Relaxed structures: InAlN2

Shear strain was applied to InAlN2 between [1-100] and [0001]. The strain is the decrease of the right angle between them, in hundredths of a radian. Indices refer to the conventional cell of the ordered crystal (P3m1). Only the atoms relaxed in the strained cells.

InAlN2 (P3m1), +1.2% shear strain between [1-100] and [0001], relaxed in PBE (VASP):
{"group": "Cm", "cell": {"a": 5.792, "b": 3.344, "c": 21.916, "beta": 90.69}, "sites": [["Al", "2a", 0.0012, 0, 0.8705], ["Al", "2a", 0.1652, 0.5, 0.5089], ["Al", "2a", 0.1657, 0.5, 0.7593], ["Al", "2a", 0.1702, 0.5, 0.9818], ["In", "2a", 0.0017, 0, 0.1074], ["In", "2a", 0.1656, 0.5, 0.2459], ["In", "2a", 0.4961, 0.5, 0.3841], ["In", "2a", 0.4966, 0.5, 0.6343], ["N", "2a", 0.0006, 0, 0.2851], ["N", "2a", 0.0041, 0, 0.0063], ["N", "2a", 0.1643, 0.5, 0.423], ["N", "2a", 0.1648, 0.5, 0.6735], ["N", "2a", 0.1685, 0.5, 0.8955], ["N", "2a", 0.1699, 0.5, 0.1469], ["N", "2a", 0.4991, 0.5, 0.5334], ["N", "2a", 0.4997, 0.5, 0.7842]]}

InAlN2 (P3m1), +2.4% shear strain between [1-100] and [0001], relaxed in PBE (VASP):
{"group": "Cm", "cell": {"a": 5.793, "b": 3.344, "c": 21.918, "beta": 91.38}, "sites": [["Al", "2a", 0.0024, 0, 0.8705], ["Al", "2a", 0.1637, 0.5, 0.5089], ["Al", "2a", 0.1647, 0.5, 0.7592], ["Al", "2a", 0.1737, 0.5, 0.9818], ["In", "2a", 0.0034, 0, 0.1075], ["In", "2a", 0.1647, 0.5, 0.2459], ["In", "2a", 0.4922, 0.5, 0.384], ["In", "2a", 0.4933, 0.5, 0.6343], ["N", "2a", 0.0012, 0, 0.2851], ["N", "2a", 0.0083, 0, 0.0064], ["N", "2a", 0.1619, 0.5, 0.423], ["N", "2a", 0.1629, 0.5, 0.6735], ["N", "2a", 0.1703, 0.5, 0.8955], ["N", "2a", 0.1731, 0.5, 0.1469], ["N", "2a", 0.4983, 0.5, 0.5334], ["N", "2a", 0.4993, 0.5, 0.7842]]}

InAlN2 (P3m1), +3.6% shear strain between [1-100] and [0001], relaxed in PBE (VASP):
{"group": "Cm", "cell": {"a": 5.793, "b": 3.344, "c": 21.92, "beta": 92.06}, "sites": [["Al", "2a", 0.0036, 0, 0.8705], ["Al", "2a", 0.1622, 0.5, 0.5088], ["Al", "2a", 0.1638, 0.5, 0.7592], ["Al", "2a", 0.1771, 0.5, 0.9819], ["In", "2a", 0.0052, 0, 0.1075], ["In", "2a", 0.1636, 0.5, 0.2459], ["In", "2a", 0.4881, 0.5, 0.384], ["In", "2a", 0.4901, 0.5, 0.6343], ["N", "2a", 0.0018, 0, 0.2851], ["N", "2a", 0.0123, 0, 0.0064], ["N", "2a", 0.1594, 0.5, 0.423], ["N", "2a", 0.1612, 0.5, 0.6734], ["N", "2a", 0.1721, 0.5, 0.8955], ["N", "2a", 0.1763, 0.5, 0.1469], ["N", "2a", 0.4974, 0.5, 0.5334], ["N", "2a", 0.4991, 0.5, 0.7842]]}
